Relaxed structures: In2GaAl3N6

In In2GaAl3N6, one N atom in 24 (site 2 of 4) was replaced by C, P or S. All runs used one cell of 48 atoms, in which the atoms and the lattice relaxed.

In2GaAl3N6 (R3), relaxed in r2SCAN:
{"group": "R3", "cell": {"a": 5.643, "c": 15.941}, "sites": [["Al", "9b", 0.0027, 0.6622, 0.3344], ["Ga", "3a", 0, 0, 0.8334], ["In", "3a", 0, 0, 0.1709], ["In", "3a", 0, 0, 0.4972], ["N", "3a", 0, 0, 0.3062], ["N", "3a", 0, 0, 0.6323], ["N", "3a", 0, 0, 0.961], ["N", "9b", 0.0062, 0.693, 0.7852]]}

In2GaAl3N6 (R3), relaxed in PBEsol:
{"group": "R3", "cell": {"a": 5.642, "c": 15.931}, "sites": [["Al", "9b", 0.0023, 0.6621, 0.3342], ["Ga", "3a", 0, 0, 0.8337], ["In", "3a", 0, 0, 0.1709], ["In", "3a", 0, 0, 0.4974], ["N", "3a", 0, 0, 0.306], ["N", "3a", 0, 0, 0.6323], ["N", "3a", 0, 0, 0.9609], ["N", "9b", 0.006, 0.6927, 0.7854]]}

In2GaAl3N6 (R3), relaxed in r2SCAN+D3(BJ)-ATM:
{"group": "R3", "cell": {"a": 5.63, "c": 15.906}, "sites": [["Al", "9b", 0.0026, 0.6621, 0.3344], ["Ga", "3a", 0, 0, 0.8335], ["In", "3a", 0, 0, 0.171], ["In", "3a", 0, 0, 0.4972], ["N", "3a", 0, 0, 0.3063], ["N", "3a", 0, 0, 0.6323], ["N", "3a", 0, 0, 0.961], ["N", "9b", 0.0063, 0.6931, 0.7852]]}

In2GaAl3N6 (R3), relaxed in HSE06:
{"group": "R3", "cell": {"a": 5.639, "c": 15.89}, "sites": [["Al", "9b", 0.0027, 0.6623, 0.3345], ["Ga", "3a", 0, 0, 0.8332], ["In", "3a", 0, 0, 0.1705], ["In", "3a", 0, 0, 0.4972], ["N", "3a", 0, 0, 0.3057], ["N", "3a", 0, 0, 0.6322], ["N", "3a", 0, 0, 0.961], ["N", "9b", 0.0058, 0.692, 0.7856]]}

C substituting for N (site 2 of 4) in In2GaAl3N6 (R3), 1 in 24, spin-polarized, relaxed in r2SCAN:
48
Lattice="5.6168 3.2463 -5.3405 -0.0233 6.5379 5.3435 5.6346 -3.2835 5.3366" pbc="T T T"
In 5.618 3.265 -2.619
N 8.43 1.601 -0.556
N 5.595 6.531 -0.584
N 2.809 1.627 -0.549
N 5.617 3.243 -0.469
Al 6.554 4.919 -0.052
Al 3.752 0.025 0.023
Al 9.376 0.008 0.02
Al 0.96 1.616 0.013
Al 6.578 1.594 0.023
Al 3.723 3.247 0.012
Al 9.328 3.223 0.006
Al 3.763 6.501 0.034
Al 6.499 8.136 0.015
N 3.699 0.107 1.897
N 9.328 0.1 1.894
N 1.074 1.625 1.887
N 6.688 1.562 1.899
N 9.278 3.128 1.882
N 3.689 3.167 1.894
C 6.491 5.045 1.89
N 3.85 6.509 1.91
N 6.434 8.089 1.889
In 5.616 -0.028 2.741
Ga 2.826 1.625 2.655
Ga 8.436 1.598 2.669
In 5.663 3.227 2.667
In 2.819 4.885 2.746
Ga 5.607 6.553 2.699
In 8.429 4.819 2.788
N 2.818 1.622 4.68
N 8.437 1.609 4.714
N 5.591 6.537 4.747
N 5.605 3.239 4.821
N 5.625 -0.015 4.901
N 2.797 4.887 4.906
N 8.423 4.871 4.934
Al 6.565 1.65 5.367
Al 3.752 3.222 5.362
Al 6.498 4.876 5.365
N 6.53 1.754 7.241
N 3.834 3.197 7.248
N 6.431 4.78 7.243
In 5.63 -0.007 7.949
Ga 5.606 3.24 8.016
In 2.782 4.881 7.97
In 8.409 4.879 7.972
N 5.608 3.258 10.052

C substituting for N (site 2 of 4) in In2GaAl3N6 (R3), 1 in 24, spin-polarized, relaxed in PBEsol:
48
Lattice="5.6341 3.2487 -5.3369 -0.0102 6.525 5.343 5.6374 -3.2624 5.332" pbc="T T T"
In 5.629 3.259 -2.614
N 2.815 1.627 -0.552
N 8.447 1.617 -0.556
N 5.621 6.522 -0.58
N 5.629 3.243 -0.473
Al 3.758 0.027 0.02
Al 9.396 0.024 0.014
Al 0.963 1.61 0.01
Al 6.592 1.606 0.021
Al 3.731 3.246 0.008
Al 9.353 3.238 0.003
Al 6.581 4.912 -0.036
Al 3.785 6.494 0.028
Al 6.53 8.125 0.014
N 3.706 0.111 1.9
N 9.344 0.125 1.895
N 1.071 1.611 1.891
N 6.699 1.588 1.905
N 3.675 3.156 1.892
N 9.301 3.15 1.887
C 6.525 5.033 1.902
N 3.874 6.5 1.914
N 6.464 8.063 1.897
In 5.626 -0.008 2.737
Ga 2.824 1.623 2.665
Ga 8.45 1.626 2.676
In 5.648 3.257 2.656
In 2.829 4.881 2.744
Ga 5.628 6.53 2.721
In 8.447 4.862 2.769
N 2.828 1.626 4.675
N 8.454 1.626 4.708
N 5.613 6.535 4.75
N 5.622 3.246 4.811
N 5.634 -0.003 4.893
N 2.81 4.884 4.901
N 8.456 4.882 4.926
Al 6.58 1.661 5.355
Al 3.77 3.226 5.358
Al 6.529 4.877 5.352
N 6.545 1.761 7.237
N 3.878 3.22 7.245
N 6.467 4.791 7.241
In 5.636 0.008 7.95
Ga 5.634 3.254 8.019
In 2.798 4.877 7.972
In 8.439 4.894 7.971
N 5.627 3.263 10.047

C substituting for N (site 2 of 4) in In2GaAl3N6 (R3), 1 in 24, spin-polarized, relaxed in r2SCAN+D3(BJ)-ATM:
48
Lattice="5.6041 3.2368 -5.3292 -0.0249 6.5218 5.3322 5.6229 -3.2765 5.3248" pbc="T T T"
In 5.605 3.255 -2.612
N 8.412 1.595 -0.556
N 5.581 6.513 -0.584
N 2.803 1.623 -0.548
N 5.605 3.234 -0.467
Al 6.54 4.906 -0.052
Al 3.744 0.024 0.022
Al 9.356 0.006 0.019
Al 0.957 1.611 0.013
Al 6.563 1.589 0.022
Al 3.714 3.239 0.011
Al 9.307 3.214 0.005
Al 3.753 6.484 0.034
Al 6.482 8.115 0.014
N 3.691 0.107 1.893
N 9.308 0.098 1.889
N 1.072 1.619 1.883
N 6.674 1.557 1.894
N 9.258 3.117 1.877
N 3.681 3.159 1.89
C 6.478 5.033 1.886
N 3.837 6.493 1.906
N 6.417 8.066 1.884
In 5.604 -0.029 2.737
Ga 2.82 1.621 2.651
Ga 8.418 1.592 2.664
In 5.65 3.218 2.662
In 2.811 4.872 2.742
Ga 5.59 6.534 2.694
In 8.409 4.802 2.782
N 2.812 1.618 4.669
N 8.418 1.603 4.703
N 5.577 6.52 4.736
N 5.592 3.23 4.81
N 5.613 -0.016 4.892
N 2.79 4.874 4.898
N 8.403 4.857 4.925
Al 6.551 1.645 5.355
Al 3.742 3.213 5.351
Al 6.482 4.863 5.352
N 6.516 1.749 7.224
N 3.825 3.186 7.232
N 6.413 4.768 7.227
In 5.618 -0.009 7.931
Ga 5.592 3.23 8
In 2.775 4.867 7.953
In 8.388 4.866 7.954
N 5.595 3.248 10.03

C substituting for N (site 2 of 4) in In2GaAl3N6 (R3), 1 in 24, spin-polarized, relaxed in HSE06:
48
Lattice="5.6125 3.242 -5.3239 -0.0258 6.5333 5.3268 5.6334 -3.2839 5.3205" pbc="T T T"
In 5.614 3.26 -2.619
N 8.426 1.596 -0.557
N 5.589 6.525 -0.587
N 2.808 1.625 -0.549
N 5.614 3.24 -0.475
Al 6.549 4.914 -0.059
Al 3.749 0.022 0.024
Al 9.371 0.003 0.021
Al 0.959 1.615 0.014
Al 6.575 1.592 0.023
Al 3.723 3.244 0.013
Al 9.323 3.217 0.007
Al 3.758 6.496 0.037
Al 6.493 8.128 0.015
N 3.698 0.101 1.898
N 9.324 0.09 1.894
N 1.07 1.625 1.887
N 6.682 1.56 1.899
N 9.277 3.123 1.881
N 3.696 3.17 1.895
C 6.484 5.041 1.884
N 3.837 6.507 1.911
N 6.432 8.082 1.888
Ga 2.826 1.624 2.642
In 5.613 -0.031 2.727
Ga 8.434 1.592 2.659
In 5.661 3.217 2.664
In 2.815 4.881 2.732
Ga 5.593 6.552 2.691
In 8.426 4.805 2.778
N 2.816 1.62 4.664
N 8.433 1.604 4.7
N 5.586 6.53 4.732
N 5.602 3.234 4.805
N 5.623 -0.017 4.879
N 2.794 4.881 4.885
N 8.416 4.863 4.913
Al 3.747 3.218 5.348
Al 6.494 4.871 5.35
Al 6.562 1.645 5.352
N 6.527 1.745 7.224
N 3.822 3.191 7.232
N 6.428 4.777 7.227
In 5.628 -0.011 7.922
In 2.779 4.875 7.945
In 8.4 4.872 7.947
Ga 5.6 3.234 7.988
N 5.604 3.252 10.021

P substituting for N (site 2 of 4) in In2GaAl3N6 (R3), 1 in 24, relaxed in r2SCAN:
48
Lattice="5.6761 3.2597 -5.3692 -0.0202 6.5831 5.3868 5.6854 -3.2884 5.3614" pbc="T T T"
In 5.643 3.293 -2.68
N 2.829 1.636 -0.553
N 8.502 1.621 -0.555
N 5.653 6.571 -0.609
N 5.665 3.255 -0.524
Al 6.636 4.927 -0.254
Al 3.764 0.023 0.04
Al 9.467 0.03 0.032
Al 0.97 1.624 0.007
Al 6.642 1.625 0.043
Al 9.429 3.247 -0.002
Al 3.756 3.266 0.004
Al 6.566 8.183 0.017
Al 3.815 6.544 0.074
N 3.72 0.084 1.914
N 9.395 0.136 1.905
N 6.75 1.547 1.92
N 1.076 1.621 1.889
N 9.418 3.139 1.879
N 3.661 3.16 1.883
N 6.487 8.159 1.902
P 6.595 5.047 1.978
N 3.852 6.59 1.959
In 8.483 -1.619 2.637
Ga 2.836 1.612 2.632
In 5.654 -0.057 2.741
Ga 8.51 1.649 2.684
In 8.461 8.153 2.661
In 5.58 3.08 2.766
In 2.873 4.911 2.769
Ga 5.544 6.762 2.842
In 8.75 4.869 2.885
N 2.863 1.638 4.662
N 8.524 1.646 4.75
N 5.623 6.618 4.832
N 5.684 -0.003 4.917
N 5.653 3.25 4.896
N 2.823 4.916 4.946
N 8.543 4.921 5.013
Al 6.642 1.669 5.413
Al 3.793 3.253 5.429
Al 6.578 4.912 5.382
N 6.622 1.783 7.291
N 3.945 3.279 7.306
N 6.514 4.835 7.265
In 5.716 0.01 7.956
Ga 5.706 3.297 8.049
N 5.665 3.303 10.113

P substituting for N (site 2 of 4) in In2GaAl3N6 (R3), 1 in 24, relaxed in PBEsol:
48
Lattice="5.6752 3.2588 -5.3644 -0.0198 6.5816 5.3826 5.6843 -3.2869 5.3568" pbc="T T T"
In 5.642 3.291 -2.679
N 2.83 1.636 -0.553
N 8.501 1.621 -0.555
N 5.652 6.57 -0.611
N 5.664 3.253 -0.526
Al 6.636 4.924 -0.268
Al 3.764 0.021 0.038
Al 9.468 0.029 0.029
Al 0.968 1.623 0.005
Al 6.641 1.627 0.042
Al 9.428 3.249 -0.005
Al 3.757 3.267 0
Al 6.567 8.181 0.013
Al 3.815 6.54 0.072
N 3.719 0.08 1.916
N 9.392 0.135 1.907
N 6.749 1.548 1.924
N 1.075 1.623 1.893
N 9.415 3.139 1.881
N 3.662 3.161 1.884
N 6.489 8.156 1.904
P 6.592 5.052 1.968
N 3.85 6.588 1.963
In 8.48 -1.618 2.637
Ga 2.838 1.611 2.633
In 5.653 -0.056 2.739
Ga 8.509 1.649 2.689
In 8.46 8.15 2.663
In 5.582 3.084 2.765
In 2.873 4.908 2.768
Ga 5.542 6.763 2.847
In 8.744 4.868 2.883
N 2.866 1.638 4.655
N 8.524 1.646 4.744
N 5.623 6.617 4.829
N 5.683 -0.002 4.912
N 5.652 3.249 4.891
N 2.822 4.914 4.94
N 8.542 4.919 5.009
Al 6.642 1.667 5.405
Al 3.789 3.25 5.422
Al 6.578 4.914 5.37
N 6.623 1.784 7.288
N 3.943 3.279 7.305
N 6.513 4.836 7.26
In 5.713 0.014 7.95
Ga 5.706 3.297 8.048
N 5.665 3.302 10.103

P substituting for N (site 2 of 4) in In2GaAl3N6 (R3), 1 in 24, relaxed in r2SCAN+D3(BJ)-ATM:
48
Lattice="5.6626 3.2512 -5.3572 -0.0206 6.5677 5.3754 5.6718 -3.2803 5.3492" pbc="T T T"
In 5.63 3.284 -2.672
N 2.823 1.632 -0.553
N 8.482 1.617 -0.555
N 5.639 6.555 -0.609
N 5.651 3.247 -0.522
Al 6.62 4.915 -0.255
Al 3.755 0.023 0.04
Al 9.445 0.031 0.032
Al 0.968 1.619 0.007
Al 6.626 1.621 0.042
Al 9.406 3.239 -0.003
Al 3.747 3.258 0.003
Al 6.55 8.164 0.016
Al 3.805 6.527 0.074
N 3.711 0.083 1.91
N 9.373 0.137 1.9
N 6.734 1.543 1.916
N 1.074 1.616 1.884
N 9.394 3.131 1.874
N 3.651 3.153 1.877
N 6.47 8.14 1.897
P 6.58 5.036 1.973
N 3.842 6.573 1.955
In 8.463 -1.615 2.63
Ga 2.829 1.608 2.628
In 5.64 -0.058 2.737
Ga 8.489 1.645 2.68
In 8.44 8.132 2.655
In 5.567 3.072 2.76
In 2.866 4.899 2.765
Ga 5.53 6.746 2.838
In 8.73 4.856 2.881
N 2.856 1.635 4.651
N 8.504 1.642 4.739
N 5.609 6.602 4.822
N 5.671 -0.002 4.908
N 5.639 3.242 4.885
N 2.815 4.904 4.937
N 8.521 4.909 5.004
Al 6.627 1.666 5.401
Al 3.783 3.245 5.417
Al 6.561 4.902 5.369
N 6.497 4.824 7.248
N 6.607 1.78 7.275
N 3.935 3.271 7.29
In 5.702 0.011 7.937
Ga 5.692 3.29 8.033
N 5.651 3.296 10.09

P substituting for N (site 2 of 4) in In2GaAl3N6 (R3), 1 in 24, relaxed in HSE06:
48
Lattice="5.6721 3.258 -5.3521 -0.0199 6.5787 5.3694 5.6822 -3.2867 5.3452" pbc="T T T"
In 5.64 3.291 -2.679
N 2.828 1.635 -0.554
N 8.497 1.62 -0.555
N 5.65 6.567 -0.613
N 5.662 3.253 -0.531
Al 6.632 4.923 -0.262
Al 3.761 0.022 0.042
Al 9.461 0.029 0.034
Al 0.97 1.623 0.008
Al 6.638 1.626 0.045
Al 9.423 3.245 -0.001
Al 3.755 3.264 0.005
Al 6.563 8.177 0.017
Al 3.814 6.54 0.074
N 3.719 0.078 1.914
N 9.39 0.131 1.906
N 6.741 1.549 1.922
N 1.071 1.622 1.89
N 9.414 3.141 1.88
N 3.663 3.161 1.883
N 6.487 8.156 1.902
P 6.588 5.045 1.968
N 3.845 6.587 1.959
In 8.478 -1.618 2.628
Ga 2.835 1.611 2.621
In 5.651 -0.057 2.727
Ga 8.505 1.647 2.675
In 8.456 8.148 2.652
In 5.578 3.081 2.757
In 2.871 4.908 2.755
Ga 5.539 6.761 2.835
In 8.74 4.867 2.872
N 2.862 1.636 4.646
N 8.52 1.645 4.736
N 5.62 6.614 4.818
N 5.681 -0.004 4.896
N 5.65 3.246 4.879
N 2.822 4.912 4.923
N 8.539 4.917 4.992
Al 6.639 1.667 5.397
Al 3.79 3.25 5.413
Al 6.575 4.908 5.366
N 6.514 4.835 7.249
N 6.619 1.777 7.274
N 3.938 3.277 7.29
In 5.711 0.011 7.928
Ga 5.703 3.294 8.022
N 5.663 3.3 10.082

S substituting for N (site 2 of 4) in In2GaAl3N6 (R3), 1 in 24, relaxed in r2SCAN:
48
Lattice="5.6769 3.2626 -5.3877 -0.0166 6.5802 5.4038 5.682 -3.2847 5.3795" pbc="T T T"
In 5.652 3.283 -2.684
N 2.834 1.638 -0.552
N 8.508 1.63 -0.553
N 5.661 6.558 -0.588
N 5.674 3.267 -0.501
Al 6.635 4.927 -0.285
Al 3.762 0.028 0.039
Al 9.466 0.039 0.035
Al 0.97 1.622 0.008
Al 6.655 1.631 0.035
Al 3.751 3.269 0.001
Al 9.433 3.253 0
Al 6.572 8.185 0.018
Al 3.811 6.531 0.065
N 3.737 0.108 1.912
N 9.399 0.129 1.908
N 1.078 1.612 1.893
N 6.759 1.568 1.911
N 3.666 3.184 1.884
N 9.389 3.151 1.885
N 3.875 6.563 1.95
N 6.505 8.126 1.91
S 6.599 5.033 1.968
Ga 2.835 1.624 2.638
In 8.486 -1.628 2.652
Ga 8.514 1.64 2.695
In 8.484 8.187 2.678
In 5.669 -0.052 2.76
In 5.549 3.031 2.784
In 2.842 4.917 2.786
In 8.804 4.881 2.906
Ga 5.525 6.795 2.856
N 2.852 1.648 4.699
N 8.519 1.647 4.763
N 5.641 6.603 4.817
N 5.681 0.003 4.945
N 5.66 3.274 4.892
N 2.821 4.926 4.968
N 8.522 4.922 5.013
Al 6.639 1.67 5.431
Al 3.789 3.272 5.436
Al 6.58 4.914 5.417
N 6.597 1.787 7.307
N 3.921 3.284 7.314
N 6.516 4.83 7.29
In 5.707 0.002 7.986
Ga 5.693 3.3 8.079
N 5.66 3.297 10.151

S substituting for N (site 2 of 4) in In2GaAl3N6 (R3), 1 in 24, relaxed in PBEsol:
48
Lattice="5.6761 3.2623 -5.3819 -0.0161 6.5786 5.3979 5.6809 -3.2836 5.374" pbc="T T T"
In 5.651 3.281 -2.682
N 2.834 1.637 -0.552
N 8.507 1.63 -0.553
N 5.659 6.559 -0.591
N 5.672 3.264 -0.503
Al 6.635 4.926 -0.301
Al 3.763 0.025 0.037
Al 9.466 0.038 0.031
Al 0.968 1.622 0.005
Al 6.652 1.631 0.034
Al 3.752 3.27 -0.003
Al 9.432 3.255 -0.003
Al 6.571 8.184 0.014
Al 3.809 6.529 0.061
N 3.737 0.105 1.915
N 9.396 0.128 1.91
N 1.077 1.614 1.898
N 6.758 1.569 1.915
N 3.667 3.185 1.885
N 9.387 3.151 1.886
N 6.508 8.124 1.911
S 6.595 5.036 1.957
N 3.873 6.561 1.951
Ga 2.838 1.624 2.641
In 8.484 -1.628 2.652
Ga 8.513 1.641 2.701
In 8.483 8.185 2.679
In 5.668 -0.05 2.758
In 5.553 3.037 2.781
In 2.843 4.916 2.785
In 8.794 4.881 2.901
Ga 5.524 6.795 2.858
N 2.856 1.648 4.69
N 8.518 1.647 4.755
N 5.642 6.6 4.814
N 5.681 0.003 4.938
N 5.66 3.273 4.886
N 2.821 4.924 4.96
N 8.521 4.92 5.007
Al 6.64 1.668 5.422
Al 3.787 3.27 5.428
Al 6.58 4.916 5.407
N 6.598 1.786 7.304
N 3.919 3.284 7.311
N 6.516 4.83 7.287
In 5.704 0.006 7.979
Ga 5.692 3.299 8.078
N 5.66 3.297 10.138

S substituting for N (site 2 of 4) in In2GaAl3N6 (R3), 1 in 24, relaxed in r2SCAN+D3(BJ)-ATM:
48
Lattice="5.6635 3.2545 -5.3754 -0.0168 6.5649 5.3919 5.6685 -3.2768 5.367" pbc="T T T"
In 5.638 3.274 -2.676
N 2.827 1.634 -0.552
N 8.488 1.626 -0.553
N 5.647 6.542 -0.587
N 5.66 3.258 -0.498
Al 6.619 4.916 -0.285
Al 3.754 0.027 0.039
Al 9.444 0.039 0.034
Al 0.968 1.618 0.007
Al 6.639 1.626 0.035
Al 9.41 3.246 -0.001
Al 3.742 3.262 0
Al 6.555 8.166 0.017
Al 3.801 6.515 0.064
N 3.729 0.108 1.908
N 9.376 0.13 1.903
N 1.076 1.607 1.888
N 6.743 1.563 1.907
N 9.366 3.143 1.879
N 3.655 3.178 1.878
N 3.866 6.546 1.945
N 6.489 8.106 1.905
S 6.584 5.021 1.964
In 8.466 -1.625 2.645
Ga 2.829 1.62 2.634
Ga 8.494 1.637 2.691
In 8.463 8.168 2.672
In 5.655 -0.052 2.755
In 5.536 3.024 2.777
In 2.836 4.906 2.782
In 8.785 4.869 2.901
Ga 5.512 6.779 2.851
N 2.846 1.645 4.688
N 8.498 1.644 4.751
N 5.628 6.586 4.807
N 5.668 0.004 4.935
N 5.647 3.267 4.88
N 2.814 4.914 4.958
N 8.501 4.91 5.004
Al 6.624 1.667 5.418
Al 3.78 3.264 5.424
Al 6.564 4.904 5.404
N 6.582 1.783 7.29
N 3.911 3.277 7.297
N 6.499 4.819 7.274
In 5.693 0.002 7.967
Ga 5.679 3.292 8.063
N 5.646 3.29 10.127

S substituting for N (site 2 of 4) in In2GaAl3N6 (R3), 1 in 24, relaxed in HSE06:
48
Lattice="5.6738 3.2615 -5.3705 -0.0159 6.577 5.3868 5.68 -3.2834 5.3636" pbc="T T T"
In 5.649 3.282 -2.683
N 2.834 1.637 -0.553
N 8.504 1.629 -0.553
N 5.658 6.556 -0.591
N 5.671 3.264 -0.507
Al 6.632 4.924 -0.296
Al 3.76 0.026 0.04
Al 9.462 0.038 0.036
Al 0.97 1.622 0.008
Al 6.651 1.631 0.037
Al 3.751 3.268 0.002
Al 9.429 3.251 0.002
Al 6.57 8.181 0.019
Al 3.81 6.529 0.065
N 3.737 0.103 1.913
N 9.396 0.123 1.909
N 1.074 1.614 1.895
N 6.752 1.57 1.914
N 3.67 3.185 1.886
N 9.389 3.154 1.888
N 6.506 8.124 1.912
S 6.592 5.03 1.957
N 3.869 6.562 1.951
In 8.481 -1.627 2.644
Ga 2.836 1.623 2.629
In 5.666 -0.051 2.747
Ga 8.512 1.639 2.688
In 8.48 8.185 2.67
In 5.55 3.034 2.776
In 2.841 4.914 2.772
Ga 5.522 6.793 2.848
In 8.791 4.88 2.891
N 2.853 1.647 4.684
N 8.516 1.647 4.75
N 5.64 6.599 4.804
N 5.68 0.002 4.924
N 5.659 3.272 4.875
N 2.822 4.922 4.945
N 8.519 4.919 4.99
Al 6.637 1.668 5.415
Al 3.788 3.27 5.422
Al 6.579 4.912 5.401
N 6.595 1.782 7.292
N 3.914 3.283 7.3
N 6.517 4.832 7.275
In 5.705 0.003 7.96
Ga 5.691 3.298 8.053
N 5.659 3.295 10.119
